Relaxed structures from a DFT study of Re on C's site in C (Fd-3m)

They can include metastable forms and reference structures, such as a clean host or a free molecule. Learned potentials proposed many of the starting structures, and made any amorphous part.

A periodic cell (C127Re, charge +3), relaxed in r2SCAN:
128
Lattice="7.1195 -7.1195 0 7.1195 0 7.1195 0 -7.1195 7.1195" pbc="T T T"
C 3.114 -2.221 1.334
C 1.352 -0.451 1.335
C 4.871 -3.98 1.368
C 6.545 -5.651 1.647
C 7.54 -8.455 2.222
C 3.991 -4.896 2.236
C 2.221 -3.111 2.219
C 5.73 -6.683 2.308
C 6.673 -7.572 3.139
C 8.464 -5.784 3.138
C 3.114 -3.997 3.111
C 1.34 -2.221 3.109
C 4.888 -2.222 3.109
C 3.114 -0.447 3.108
C 4.862 -5.783 3.157
C 6.671 -3.972 3.156
C 7.558 -10.231 3.999
C 5.783 -8.462 4.013
C 9.34 -8.451 3.998
C 4.009 -6.682 4.008
C 7.567 -6.678 4.017
C 2.239 -4.897 3.991
C 5.782 -4.894 4.024
C 4.005 -3.115 4.002
C 6.681 -9.344 4.897
C 4.903 -7.57 4.9
C 8.458 -7.567 4.898
C 3.16 -5.783 4.861
C 6.68 -5.788 4.904
C 10.235 -5.791 4.897
C 1.374 -3.987 4.874
C 4.899 -4.008 4.895
C 8.461 -4.012 4.9
C 6.67 -2.269 4.859
C 3.114 -2.224 4.884
C 4.871 -0.481 4.867
C 7.561 -11.971 5.74
C 2.312 -6.683 5.729
C 5.778 -10.224 5.777
C 9.358 -10.223 5.784
C 4.017 -8.463 5.782
C 7.568 -8.455 5.787
C 11.11 -8.468 5.782
C 5.791 -6.68 5.789
C 9.344 -6.678 5.787
C 4.027 -4.893 5.78
C 7.569 -4.901 5.789
C 5.782 -3.137 5.781
C 6.542 -0.76 6.537
C 1.651 -5.673 6.562
C 6.678 -11.084 6.676
C 4.9 -9.344 6.678
C 8.462 -9.34 6.673
C 3.145 -7.573 6.67
C 6.681 -7.567 6.677
C 10.229 -7.571 6.674
C 4.909 -5.788 6.675
C 8.458 -5.79 6.677
C 11.974 -5.791 6.678
C 3.16 -3.973 6.67
C 6.679 -4.016 6.675
C 10.235 -4.009 6.678
C 4.862 -2.269 6.67
C 8.464 -2.25 6.671
Re 7.259 -13.5 7.269
C 2.228 -8.455 7.541
C 5.741 -11.971 7.571
C 9.431 -11.961 7.572
C 4 -10.23 7.56
C 7.573 -10.221 7.57
C 11.128 -10.24 7.57
C 5.789 -8.455 7.565
C 9.345 -8.456 7.567
C 12.849 -8.54 7.572
C 4.022 -6.677 7.565
C 7.568 -6.678 7.566
C 11.109 -6.684 7.572
C 5.791 -4.901 7.567
C 9.344 -4.899 7.565
C 7.567 -3.129 7.565
C 8.462 -11.111 8.456
C 6.677 -9.339 8.458
C 10.237 -9.346 8.454
C 4.903 -7.566 8.454
C 8.457 -7.567 8.454
C 12.001 -7.57 8.458
C 3.145 -5.783 8.46
C 6.681 -5.789 8.454
C 10.229 -5.786 8.459
C 4.903 -4.013 8.457
C 8.458 -4.01 8.454
C 6.673 -2.252 8.46
C 9.347 -13.773 9.342
C 9.352 -10.231 9.35
C 12.902 -10.246 9.35
C 4.001 -8.45 9.337
C 7.569 -8.456 9.343
C 11.12 -8.462 9.35
C 5.789 -6.678 9.342
C 9.345 -6.68 9.344
C 7.568 -4.899 9.342
C 7.58 -11.96 9.425
C 11.136 -12.014 9.351
C 5.783 -10.221 9.355
C 10.241 -11.128 10.237
C 8.459 -9.346 10.233
C 12.018 -9.35 10.237
C 6.677 -7.57 10.226
C 10.237 -7.567 10.234
C 4.9 -5.79 10.231
C 8.462 -5.785 10.227
C 6.681 -4.009 10.232
C 11.119 -13.792 11.117
C 9.353 -12.014 11.134
C 12.897 -12.009 11.112
C 7.575 -10.24 11.127
C 11.125 -10.236 11.124
C 5.783 -8.468 11.107
C 9.352 -8.462 11.119
C 7.573 -6.682 11.109
C 12.015 -11.125 12.013
C 10.24 -9.35 12.015
C 8.462 -7.568 11.998
C 6.678 -5.788 11.971
C 7.58 -8.538 12.846
C 12.859 -13.804 12.858
C 11.115 -12.01 12.897
C 9.354 -10.246 12.902

A periodic cell (C127Re, charge +1, atomic moments summing to 1.9 μB), relaxed in r2SCAN:
128
Lattice="7.1195 -7.1195 0 7.1195 0 7.1195 0 -7.1195 7.1195" pbc="T T T"
C 4.867 -3.976 1.332
C 3.142 -2.25 1.332
C 6.502 -5.602 1.515
C 1.504 -0.603 1.489
C 3.994 -4.891 2.227
C 2.228 -3.123 2.226
C 7.582 -8.501 2.269
C 5.738 -6.661 2.273
C 6.678 -7.565 3.128
C 4.867 -5.785 3.143
C 8.457 -5.787 3.126
C 3.115 -4.006 3.112
C 6.674 -3.976 3.142
C 1.337 -2.252 3.139
C 4.896 -2.224 3.11
C 3.142 -0.445 3.137
C 7.565 -10.235 4.003
C 5.783 -8.456 4.007
C 9.348 -8.458 4.011
C 4.003 -6.674 4.004
C 7.565 -6.675 4.011
C 2.228 -4.891 3.994
C 5.78 -4.892 4.013
C 4.005 -3.115 4.002
C 6.677 -9.343 4.893
C 4.897 -7.564 4.894
C 8.457 -7.566 4.897
C 3.142 -5.785 4.867
C 6.676 -5.784 4.897
C 10.235 -5.786 4.893
C 1.337 -3.979 4.866
C 4.897 -4.007 4.894
C 8.456 -4.006 4.894
C 6.674 -2.254 4.863
C 3.115 -2.225 4.893
C 4.867 -0.445 4.862
C 7.581 -11.968 5.736
C 2.27 -6.662 5.74
C 5.783 -10.229 5.781
C 9.348 -10.226 5.779
C 4.01 -8.455 5.781
C 7.564 -8.453 5.784
C 11.113 -8.459 5.778
C 5.786 -6.675 5.784
C 9.343 -6.674 5.784
C 4.013 -4.892 5.779
C 7.565 -4.896 5.784
C 5.78 -3.126 5.779
C 1.506 -5.625 6.514
C 6.501 -0.629 6.49
C 6.677 -11.109 6.672
C 4.897 -9.343 6.673
C 8.457 -9.34 6.671
C 3.131 -7.565 6.672
C 6.677 -7.564 6.673
C 10.231 -7.566 6.671
C 4.901 -5.784 6.672
C 8.456 -5.786 6.673
C 12.001 -5.786 6.674
C 3.142 -3.98 6.673
C 6.675 -4.01 6.671
C 10.235 -4.006 6.673
C 4.867 -2.255 6.672
C 8.457 -2.239 6.674
C 12.857 -8.504 7.55
Re 7.535 -13.795 7.565
C 5.739 -11.966 7.575
C 9.389 -11.972 7.551
C 4.003 -10.234 7.564
C 7.565 -10.226 7.562
C 11.123 -10.236 7.561
C 2.269 -8.497 7.575
C 5.786 -8.453 7.561
C 9.342 -8.453 7.563
C 4.013 -6.675 7.562
C 7.564 -6.675 7.562
C 11.116 -6.675 7.562
C 5.786 -4.897 7.563
C 9.343 -4.896 7.562
C 7.565 -3.123 7.562
C 8.457 -11.11 8.451
C 6.675 -9.34 8.453
C 10.235 -9.343 8.451
C 4.9 -7.566 8.453
C 8.455 -7.564 8.451
C 12.002 -7.563 8.451
C 3.132 -5.785 8.453
C 6.677 -5.786 8.451
C 10.231 -5.784 8.453
C 4.897 -4.006 8.451
C 8.457 -4.009 8.453
C 6.678 -2.24 8.453
C 11.129 -12.013 9.343
C 5.78 -10.224 9.345
C 9.345 -10.229 9.343
C 12.903 -10.24 9.343
C 4.013 -8.458 9.345
C 7.565 -8.453 9.34
C 11.12 -8.456 9.343
C 5.786 -6.674 9.34
C 9.342 -6.675 9.34
C 7.564 -4.896 9.34
C 9.39 -13.807 9.384
C 7.556 -11.968 9.389
C 10.236 -11.125 10.232
C 8.456 -9.343 10.231
C 12.016 -9.345 10.232
C 6.675 -7.566 10.227
C 10.235 -7.564 10.231
C 4.897 -5.786 10.23
C 8.457 -5.783 10.228
C 6.677 -4.006 10.231
C 11.123 -13.795 11.121
C 9.345 -12.013 11.126
C 12.903 -12.013 11.117
C 7.564 -10.234 11.122
C 11.124 -10.234 11.122
C 5.779 -8.458 11.111
C 9.345 -8.456 11.117
C 7.564 -6.675 11.114
C 12.016 -11.125 12.012
C 10.236 -9.344 12.013
C 8.456 -7.563 11.998
C 6.678 -5.785 11.997
C 12.857 -13.808 12.852
C 11.12 -12.013 12.901
C 9.345 -10.239 12.901
C 7.556 -8.501 12.856

A periodic cell (C127Re, charge -1), relaxed in r2SCAN:
128
Lattice="7.1195 -7.1195 0 7.1195 0 7.1195 0 -7.1195 7.1195" pbc="T T T"
C 4.868 -3.977 1.328
C 3.145 -2.253 1.329
C 6.505 -5.619 1.5
C 1.505 -0.617 1.506
C 3.995 -4.891 2.226
C 2.228 -3.125 2.227
C 7.591 -8.504 2.273
C 5.737 -6.653 2.268
C 6.679 -7.563 3.12
C 4.868 -5.79 3.141
C 8.454 -5.789 3.119
C 3.115 -4.007 3.111
C 6.68 -3.978 3.14
C 1.332 -2.254 3.142
C 4.898 -2.224 3.111
C 3.145 -0.442 3.141
C 7.569 -10.234 4.002
C 5.785 -8.453 4.005
C 9.348 -8.459 4.012
C 4.004 -6.67 4.002
C 7.564 -6.675 4.005
C 2.228 -4.89 3.992
C 5.78 -4.892 4.012
C 4.005 -3.115 4.002
C 6.675 -9.344 4.893
C 4.896 -7.565 4.893
C 8.456 -7.565 4.895
C 3.145 -5.789 4.864
C 6.676 -5.785 4.895
C 10.235 -5.785 4.893
C 1.331 -3.976 4.863
C 4.898 -4.007 4.894
C 8.456 -4.005 4.893
C 6.68 -2.252 4.865
C 3.115 -2.224 4.894
C 4.868 -0.44 4.864
C 7.591 -11.964 5.732
C 2.27 -6.649 5.734
C 5.785 -10.232 5.784
C 9.348 -10.225 5.778
C 4.005 -8.453 5.784
C 7.564 -8.454 5.783
C 11.115 -8.458 5.779
C 5.785 -6.675 5.783
C 9.343 -6.675 5.783
C 4.014 -4.891 5.778
C 7.564 -4.895 5.783
C 5.781 -3.124 5.779
C 1.505 -5.612 6.499
C 6.505 -0.611 6.505
C 6.679 -11.118 6.674
C 4.896 -9.344 6.672
C 8.456 -9.342 6.672
C 3.121 -7.562 6.675
C 6.676 -7.565 6.672
C 10.233 -7.565 6.672
C 4.898 -5.785 6.672
C 8.455 -5.785 6.672
C 12.008 -5.788 6.675
C 3.145 -3.977 6.676
C 6.675 -4.007 6.672
C 10.235 -4.005 6.672
C 4.868 -2.253 6.677
C 8.453 -2.231 6.676
C 9.389 -11.968 7.537
C 12.857 -8.499 7.541
Re 7.572 -13.794 7.563
C 5.738 -11.97 7.583
C 4.004 -10.235 7.567
C 7.564 -10.233 7.562
C 11.124 -10.234 7.557
C 2.269 -8.501 7.587
C 5.785 -8.454 7.562
C 9.343 -8.454 7.563
C 4.005 -6.675 7.562
C 7.564 -6.675 7.562
C 11.121 -6.675 7.562
C 5.785 -4.896 7.563
C 9.343 -4.896 7.562
C 7.564 -3.117 7.562
C 8.453 -11.119 8.448
C 12.008 -7.562 8.45
C 3.121 -5.788 8.449
C 6.675 -9.342 8.452
C 10.235 -9.345 8.452
C 4.898 -7.565 8.452
C 8.455 -7.565 8.452
C 6.676 -5.785 8.452
C 10.233 -5.785 8.452
C 4.896 -4.005 8.453
C 8.456 -4.008 8.453
C 6.679 -2.231 8.451
C 11.125 -12.016 9.34
C 5.781 -10.226 9.345
C 9.341 -10.233 9.34
C 12.904 -10.237 9.341
C 4.014 -8.459 9.346
C 7.564 -8.454 9.341
C 11.121 -8.453 9.34
C 5.785 -6.674 9.341
C 9.343 -6.675 9.341
C 7.563 -4.896 9.341
C 9.39 -13.82 9.39
C 7.543 -11.972 9.385
C 10.233 -11.126 10.231
C 8.456 -9.344 10.232
C 12.016 -9.344 10.231
C 6.675 -7.565 10.229
C 10.235 -7.565 10.232
C 4.896 -5.784 10.231
C 8.456 -5.784 10.229
C 6.675 -4.005 10.232
C 11.124 -13.799 11.122
C 9.341 -12.016 11.124
C 12.904 -12.016 11.12
C 7.559 -10.234 11.122
C 11.123 -10.235 11.122
C 5.78 -8.458 11.113
C 9.341 -8.453 11.12
C 7.563 -6.674 11.12
C 12.016 -11.126 12.013
C 10.233 -9.343 12.013
C 8.453 -7.56 12.006
C 6.679 -5.786 12.005
C 12.856 -13.816 12.856
C 11.121 -12.016 12.903
C 9.341 -10.236 12.904
C 7.543 -8.497 12.859

A periodic cell (C127Re, charge -3), relaxed in r2SCAN:
128
Lattice="7.1195 -7.1195 0 7.1195 0 7.1195 0 -7.1195 7.1195" pbc="T T T"
C 4.868 -3.979 1.326
C 3.146 -2.255 1.328
C 6.508 -5.635 1.493
C 1.509 -0.637 1.531
C 3.997 -4.898 2.223
C 2.225 -3.123 2.232
C 7.585 -8.497 2.266
C 5.742 -6.65 2.264
C 6.685 -7.563 3.109
C 4.865 -5.792 3.141
C 8.452 -5.794 3.115
C 3.113 -4.003 3.113
C 6.678 -3.98 3.14
C 1.34 -2.268 3.148
C 4.9 -2.228 3.11
C 3.149 -0.439 3.145
C 7.58 -10.234 4.002
C 5.784 -8.456 4.006
C 9.347 -8.462 4.013
C 4.004 -6.666 4.001
C 7.565 -6.677 4.002
C 2.228 -4.888 3.992
C 5.778 -4.891 4.013
C 3.999 -3.115 4.003
C 6.675 -9.347 4.893
C 4.893 -7.566 4.894
C 8.454 -7.561 4.899
C 3.15 -5.791 4.86
C 6.673 -5.786 4.894
C 10.234 -5.785 4.896
C 1.34 -3.962 4.857
C 4.9 -4.003 4.896
C 8.458 -4.005 4.894
C 6.678 -2.25 4.865
C 3.113 -2.227 4.892
C 4.865 -0.439 4.864
C 7.585 -11.972 5.739
C 2.271 -6.651 5.727
C 5.786 -10.23 5.781
C 9.345 -10.227 5.773
C 4.006 -8.454 5.782
C 7.567 -8.452 5.785
C 11.116 -8.452 5.782
C 5.782 -6.675 5.782
C 9.341 -6.678 5.781
C 4.011 -4.888 5.777
C 7.562 -4.895 5.782
C 5.777 -3.125 5.778
C 1.511 -5.591 6.473
C 6.508 -0.595 6.513
C 6.683 -11.128 6.673
C 4.894 -9.344 6.669
C 8.453 -9.338 6.675
C 3.112 -7.561 6.675
C 6.674 -7.565 6.672
C 10.236 -7.567 6.67
C 4.896 -5.785 6.671
C 8.456 -5.783 6.672
C 12.01 -5.789 6.677
C 3.146 -3.975 6.677
C 6.673 -4.005 6.673
C 10.234 -4.009 6.671
C 4.868 -2.251 6.678
C 8.452 -2.225 6.679
C 9.389 -11.963 7.538
C 12.864 -8.488 7.539
Re 7.625 -13.793 7.561
C 5.744 -11.981 7.586
C 4.004 -10.235 7.569
C 7.564 -10.236 7.561
C 11.124 -10.234 7.556
C 2.269 -8.506 7.587
C 5.784 -8.456 7.561
C 9.341 -8.454 7.562
C 3.997 -6.675 7.562
C 7.561 -6.675 7.562
C 11.119 -6.675 7.562
C 5.784 -4.893 7.563
C 9.341 -4.896 7.562
C 7.564 -3.114 7.564
C 8.452 -11.124 8.446
C 12.011 -7.561 8.448
C 3.112 -5.789 8.449
C 8.453 -4.011 8.45
C 6.673 -9.344 8.452
C 10.234 -9.341 8.453
C 4.896 -7.565 8.453
C 8.456 -7.567 8.452
C 6.674 -5.785 8.452
C 10.236 -5.783 8.454
C 4.894 -4.005 8.455
C 6.683 -2.221 8.451
C 11.126 -12.015 9.343
C 5.777 -10.224 9.347
C 9.339 -10.231 9.342
C 12.906 -10.239 9.344
C 4.011 -8.462 9.348
C 7.562 -8.455 9.342
C 11.117 -8.45 9.338
C 5.782 -6.675 9.343
C 9.341 -6.672 9.344
C 7.567 -4.898 9.339
C 9.39 -13.818 9.397
C 7.539 -11.979 9.384
C 10.23 -11.126 10.231
C 8.458 -9.345 10.231
C 12.016 -9.342 10.232
C 6.673 -7.564 10.231
C 10.234 -7.564 10.229
C 4.893 -5.784 10.23
C 8.454 -5.789 10.226
C 6.675 -4.003 10.231
C 11.123 -13.803 11.124
C 9.34 -12.014 11.127
C 12.903 -12.013 11.118
C 7.556 -10.234 11.122
C 11.122 -10.235 11.122
C 5.778 -8.458 11.112
C 9.34 -8.455 11.117
C 7.565 -6.672 11.122
C 12.016 -11.127 12.012
C 10.23 -9.343 12.013
C 8.452 -7.555 12.01
C 6.685 -5.787 12.016
C 12.861 -13.819 12.86
C 11.117 -12.019 12.905
C 9.339 -10.238 12.901
C 7.539 -8.49 12.86

A periodic cell (C127Re, charge -2, atomic moments summing to 0.5 μB), relaxed in r2SCAN:
128
Lattice="7.1195 -7.1195 0 7.1195 0 7.1195 0 -7.1195 7.1195" pbc="T T T"
C 4.867 -3.977 1.327
C 3.144 -2.253 1.328
C 6.506 -5.627 1.495
C 1.507 -0.628 1.52
C 3.994 -4.893 2.224
C 2.226 -3.123 2.229
C 7.587 -8.5 2.269
C 5.739 -6.651 2.265
C 6.681 -7.562 3.113
C 4.866 -5.789 3.14
C 8.451 -5.791 3.117
C 3.113 -4.004 3.111
C 6.678 -3.978 3.138
C 1.335 -2.26 3.144
C 4.898 -2.225 3.11
C 3.146 -0.439 3.143
C 7.574 -10.233 4.002
C 5.783 -8.453 4.005
C 9.346 -8.459 4.013
C 4.003 -6.667 4
C 7.562 -6.675 4.003
C 2.226 -4.888 3.992
C 5.778 -4.89 4.011
C 4.001 -3.114 4.002
C 6.674 -9.344 4.893
C 4.893 -7.564 4.893
C 8.454 -7.561 4.896
C 3.146 -5.789 4.861
C 6.672 -5.784 4.894
C 10.234 -5.784 4.894
C 1.334 -3.968 4.86
C 4.898 -4.003 4.894
C 8.455 -4.004 4.893
C 6.678 -2.251 4.864
C 3.113 -2.224 4.893
C 4.867 -0.438 4.864
C 7.586 -11.968 5.735
C 2.269 -6.649 5.73
C 5.784 -10.23 5.782
C 9.345 -10.224 5.775
C 4.004 -8.452 5.782
C 7.563 -8.451 5.784
C 11.114 -8.454 5.779
C 5.782 -6.674 5.782
C 9.341 -6.675 5.781
C 4.011 -4.888 5.777
C 7.562 -4.894 5.782
C 5.777 -3.123 5.778
C 1.506 -5.6 6.484
C 6.507 -0.6 6.508
C 6.679 -11.122 6.672
C 4.894 -9.342 6.67
C 8.453 -9.339 6.673
C 3.116 -7.559 6.675
C 6.673 -7.563 6.672
C 10.233 -7.564 6.67
C 4.895 -5.783 6.672
C 8.454 -5.783 6.672
C 12.009 -5.787 6.675
C 3.144 -3.975 6.676
C 6.673 -4.005 6.672
C 10.233 -4.005 6.672
C 4.868 -2.25 6.677
C 8.452 -2.227 6.677
C 9.387 -11.964 7.536
C 12.861 -8.491 7.539
Re 7.601 -13.792 7.56
C 5.741 -11.975 7.584
C 4.003 -10.234 7.567
C 7.562 -10.233 7.56
C 11.123 -10.232 7.556
C 2.268 -8.503 7.587
C 5.782 -8.454 7.561
C 9.341 -8.453 7.561
C 4 -6.673 7.562
C 7.561 -6.674 7.561
C 11.119 -6.673 7.561
C 5.783 -4.893 7.562
C 9.341 -4.894 7.562
C 7.562 -3.113 7.562
C 8.451 -11.12 8.445
C 12.008 -7.56 8.447
C 3.114 -5.788 8.449
C 6.673 -9.343 8.451
C 10.233 -9.341 8.451
C 4.896 -7.563 8.452
C 8.454 -7.564 8.451
C 6.674 -5.784 8.451
C 10.233 -5.783 8.452
C 4.894 -4.004 8.453
C 8.453 -4.007 8.45
C 6.68 -2.225 8.45
C 11.123 -12.015 9.341
C 5.778 -10.224 9.345
C 9.339 -10.231 9.34
C 12.904 -10.237 9.341
C 4.011 -8.459 9.347
C 7.562 -8.454 9.341
C 11.118 -8.45 9.338
C 5.782 -6.673 9.342
C 9.341 -6.673 9.341
C 7.564 -4.895 9.34
C 9.389 -13.818 9.394
C 7.54 -11.975 9.383
C 10.231 -11.124 10.23
C 8.455 -9.343 10.23
C 12.014 -9.342 10.231
C 6.673 -7.563 10.23
C 10.233 -7.563 10.229
C 4.893 -5.783 10.23
C 8.454 -5.786 10.227
C 6.674 -4.003 10.23
C 11.123 -13.8 11.123
C 9.34 -12.014 11.124
C 12.902 -12.013 11.118
C 7.556 -10.234 11.12
C 11.121 -10.233 11.121
C 5.778 -8.457 11.111
C 9.34 -8.453 11.118
C 7.563 -6.673 11.12
C 12.014 -11.125 12.012
C 10.231 -9.342 12.012
C 8.452 -7.557 12.006
C 6.681 -5.785 12.008
C 12.859 -13.815 12.858
C 11.118 -12.016 12.904
C 9.339 -10.235 12.902
C 7.54 -8.492 12.858

A periodic cell (C127Re, atomic moments summing to 1 μB), relaxed in r2SCAN:
128
Lattice="7.1195 -7.1195 0 7.1195 0 7.1195 0 -7.1195 7.1195" pbc="T T T"
C 4.864 -3.972 1.328
C 3.149 -2.251 1.329
C 6.499 -5.603 1.504
C 1.515 -0.608 1.491
C 3.992 -4.889 2.223
C 2.23 -3.123 2.222
C 7.586 -8.496 2.257
C 5.734 -6.654 2.263
C 6.68 -7.56 3.115
C 4.866 -5.785 3.136
C 8.458 -5.788 3.115
C 3.115 -4.005 3.109
C 6.679 -3.977 3.134
C 1.335 -2.249 3.132
C 4.901 -2.223 3.109
C 3.148 -0.443 3.134
C 7.569 -10.233 3.999
C 5.787 -8.453 3.999
C 9.349 -8.457 4.006
C 4.005 -6.67 3.999
C 7.566 -6.673 4
C 2.229 -4.891 3.992
C 5.782 -4.891 4.007
C 4.006 -3.114 3.999
C 6.678 -9.342 4.888
C 4.9 -7.563 4.888
C 8.458 -7.564 4.89
C 3.148 -5.785 4.864
C 6.678 -5.783 4.89
C 10.235 -5.784 4.888
C 1.335 -3.979 4.866
C 4.9 -4.006 4.889
C 8.458 -4.005 4.889
C 6.679 -2.251 4.863
C 3.115 -2.223 4.888
C 4.867 -0.442 4.861
C 7.585 -11.971 5.74
C 2.278 -6.654 5.736
C 5.786 -10.23 5.779
C 9.349 -10.224 5.775
C 4.012 -8.454 5.778
C 7.566 -8.452 5.779
C 11.112 -8.458 5.774
C 5.789 -6.674 5.778
C 9.343 -6.673 5.778
C 4.019 -4.89 5.774
C 7.566 -4.895 5.778
C 5.782 -3.125 5.775
C 1.515 -5.62 6.506
C 6.498 -0.625 6.493
C 6.678 -11.112 6.672
C 4.9 -9.342 6.669
C 8.458 -9.34 6.668
C 3.136 -7.564 6.67
C 6.679 -7.563 6.668
C 10.231 -7.564 6.667
C 4.905 -5.783 6.668
C 8.457 -5.784 6.668
C 12.001 -5.784 6.672
C 3.149 -3.977 6.669
C 6.678 -4.007 6.667
C 10.236 -4.004 6.669
C 4.864 -2.256 6.669
C 8.46 -2.233 6.674
C 9.4 -11.966 7.538
C 12.85 -8.506 7.537
Re 7.546 -13.793 7.558
C 5.73 -11.96 7.579
C 4.005 -10.232 7.562
C 7.566 -10.228 7.559
C 11.125 -10.235 7.555
C 2.281 -8.501 7.579
C 5.789 -8.452 7.558
C 9.343 -8.453 7.559
C 4.017 -6.674 7.559
C 7.566 -6.674 7.558
C 11.116 -6.673 7.558
C 5.789 -4.895 7.559
C 9.343 -4.894 7.558
C 7.567 -3.119 7.558
C 8.46 -11.113 8.443
C 6.678 -9.34 8.449
C 10.236 -9.343 8.448
C 4.905 -7.564 8.45
C 8.456 -7.563 8.448
C 12.001 -7.563 8.445
C 3.135 -5.784 8.447
C 6.679 -5.784 8.448
C 10.231 -5.783 8.45
C 4.9 -4.005 8.448
C 8.458 -4.007 8.449
C 6.678 -2.235 8.444
C 11.132 -12.013 9.339
C 5.782 -10.222 9.341
C 9.346 -10.23 9.338
C 12.906 -10.236 9.338
C 4.02 -8.457 9.342
C 7.566 -8.452 9.338
C 11.121 -8.454 9.338
C 5.789 -6.673 9.338
C 9.343 -6.674 9.338
C 7.566 -4.895 9.338
C 9.398 -13.813 9.381
C 7.554 -11.972 9.376
C 10.238 -11.124 10.227
C 8.458 -9.342 10.228
C 12.018 -9.343 10.227
C 6.678 -7.564 10.227
C 10.235 -7.563 10.228
C 4.9 -5.784 10.228
C 8.458 -5.783 10.227
C 6.678 -4.005 10.228
C 11.125 -13.796 11.118
C 9.345 -12.014 11.119
C 12.906 -12.014 11.117
C 7.564 -10.233 11.118
C 11.126 -10.233 11.118
C 5.782 -8.456 11.11
C 9.345 -8.453 11.117
C 7.566 -6.674 11.116
C 12.018 -11.124 12.009
C 10.238 -9.343 12.009
C 8.458 -7.559 12.002
C 6.679 -5.787 12.001
C 12.854 -13.812 12.853
C 11.12 -12.013 12.898
C 9.346 -10.236 12.898
C 7.554 -8.495 12.86

A periodic cell (C127Re, charge +2, atomic moments summing to 1 μB), relaxed in r2SCAN:
128
Lattice="7.1195 -7.1195 0 7.1195 0 7.1195 0 -7.1195 7.1195" pbc="T T T"
C 4.852 -3.969 1.348
C 3.13 -2.234 1.331
C 1.469 -0.506 1.389
C 6.492 -5.598 1.567
C 7.543 -8.461 2.228
C 3.983 -4.889 2.232
C 2.223 -3.115 2.22
C 5.729 -6.664 2.285
C 6.67 -7.559 3.127
C 4.862 -5.78 3.146
C 8.459 -5.782 3.127
C 3.109 -4 3.115
C 6.67 -3.972 3.145
C 1.345 -2.228 3.116
C 4.89 -2.222 3.11
C 3.13 -0.444 3.121
C 7.554 -10.237 4.005
C 5.785 -8.459 4.007
C 9.342 -8.452 4.002
C 4.01 -6.677 4.001
C 7.566 -6.674 4.009
C 2.233 -4.899 3.997
C 5.781 -4.891 4.016
C 4.002 -3.115 4.002
C 6.677 -9.346 4.898
C 4.905 -7.567 4.894
C 8.455 -7.566 4.894
C 3.161 -5.786 4.86
C 6.678 -5.785 4.898
C 10.231 -5.787 4.894
C 1.362 -4 4.888
C 4.9 -4.006 4.893
C 8.457 -4.008 4.895
C 6.671 -2.259 4.859
C 3.109 -2.227 4.887
C 4.854 -0.461 4.858
C 2.315 -6.679 5.729
C 7.551 -12.003 5.773
C 5.781 -10.234 5.784
C 9.352 -10.228 5.786
C 4.021 -8.463 5.779
C 7.566 -8.456 5.785
C 11.103 -8.464 5.777
C 5.793 -6.678 5.784
C 9.34 -6.676 5.784
C 4.028 -4.892 5.779
C 7.567 -4.897 5.784
C 5.781 -3.13 5.778
C 6.494 -0.686 6.489
C 1.639 -5.668 6.558
C 6.668 -11.109 6.693
C 4.901 -9.346 6.676
C 8.457 -9.343 6.674
C 3.156 -7.574 6.666
C 6.68 -7.566 6.674
C 10.224 -7.57 6.672
C 4.912 -5.785 6.673
C 8.454 -5.787 6.674
C 11.983 -5.792 6.681
C 3.162 -3.973 6.673
C 6.678 -4.011 6.672
C 10.231 -4.006 6.675
C 4.861 -2.26 6.668
C 8.46 -2.241 6.669
Re 7.431 -13.671 7.435
C 5.715 -11.962 7.594
C 9.434 -11.961 7.568
C 3.995 -10.228 7.562
C 7.567 -10.228 7.569
C 11.13 -10.234 7.565
C 2.264 -8.48 7.552
C 5.79 -8.455 7.563
C 9.341 -8.456 7.565
C 12.848 -8.519 7.554
C 4.028 -6.676 7.564
C 7.566 -6.676 7.564
C 11.105 -6.68 7.567
C 5.793 -4.897 7.565
C 9.34 -4.897 7.563
C 7.566 -3.123 7.562
C 6.67 -2.241 8.447
C 8.461 -11.111 8.454
C 6.676 -9.341 8.457
C 10.236 -9.344 8.453
C 4.907 -7.567 8.454
C 8.454 -7.566 8.454
C 11.996 -7.565 8.453
C 3.156 -5.779 8.462
C 6.681 -5.787 8.454
C 10.224 -5.784 8.457
C 4.905 -4.006 8.455
C 8.455 -4.007 8.454
C 5.776 -10.22 9.349
C 9.35 -10.231 9.347
C 12.904 -10.24 9.347
C 4.008 -8.453 9.34
C 7.566 -8.455 9.343
C 11.119 -8.459 9.346
C 5.79 -6.676 9.343
C 9.341 -6.678 9.344
C 7.566 -4.897 9.344
C 9.383 -13.785 9.366
C 7.562 -11.966 9.4
C 11.141 -12.011 9.35
C 10.24 -11.126 10.235
C 8.458 -9.344 10.232
C 12.018 -9.347 10.235
C 6.676 -7.569 10.229
C 10.236 -7.565 10.232
C 4.901 -5.788 10.234
C 8.457 -5.786 10.231
C 6.677 -4.011 10.234
C 11.115 -13.794 11.116
C 9.347 -12.013 11.128
C 12.901 -12.015 11.122
C 7.566 -10.236 11.122
C 11.126 -10.237 11.124
C 5.776 -8.461 11.108
C 9.35 -8.459 11.119
C 7.567 -6.681 11.116
C 12.015 -11.128 12.016
C 10.24 -9.348 12.013
C 8.461 -7.566 11.999
C 6.668 -5.805 11.998
C 12.836 -13.825 12.853
C 11.115 -12.014 12.902
C 9.347 -10.241 12.9
C 7.563 -8.514 12.853
